Crystal record: SrCaCrReO6 (F-43m)

This crystal was built from Sr2CrReO6 (Fm-3m) by replacing 50% of the Sr by Ca in an ordered pattern.

Structure relaxed by PBE in the program Quantum ESPRESSO. Relaxed separately: the machine-learned potential PET-OMat-S.

Computing times, on virtual CPUs of a shared server
Method | k-points | One run
PBE (Quantum ESPRESSO) | 7×7×7 | 1.8 min on 4 CPUs
SCAN (VASP) | 7×7×7 | not given
PET-OMat-S | n/a | under 1 s on 1 CPU
One run is the wall time to compute the 10-atom cell from scratch, at fixed geometry with those k-points, plus any analysis of its bands, orbitals and charges, which differs between methods.

A machine-learned potential finds that this structure, once disturbed, distorts and gains at least 43 meV per atom. PBE often misses the gap of magnetic compounds like this one. The spins were started parallel, and another order may lie lower.

The crystal is cubic (F-43m). Its primitive cell in JSON:
{"lattice_angstrom": [[-2.7585, -2.7585, 3.9011], [-2.7585, 2.7585, 3.9011], [-5.517, 0.0, 0.0]], "species": ["O", "O", "O", "O", "O", "O", "Cr", "Ca", "Sr", "Re"], "fractional": [[0.7495, 0.2505, 0.2505], [0.2505, 0.7495, 0.7495], [0.2505, 0.7495, 0.2505], [0.7495, 0.2505, 0.7495], [0.2505, 0.2505, 0.7495], [0.7495, 0.7495, 0.2505], [0.5, 0.5, 0.5], [0.25, 0.25, 0.25], [0.75, 0.75, 0.75], [0.0, 0.0, 0.0]]}

Property | Method and value
Volume per atom (Å³) | PET-OMat-S gives 12.16

At 0 K, PET-OMat-S finds it unstable, with imaginary vibration at the zone centre (down to 174i cm⁻¹).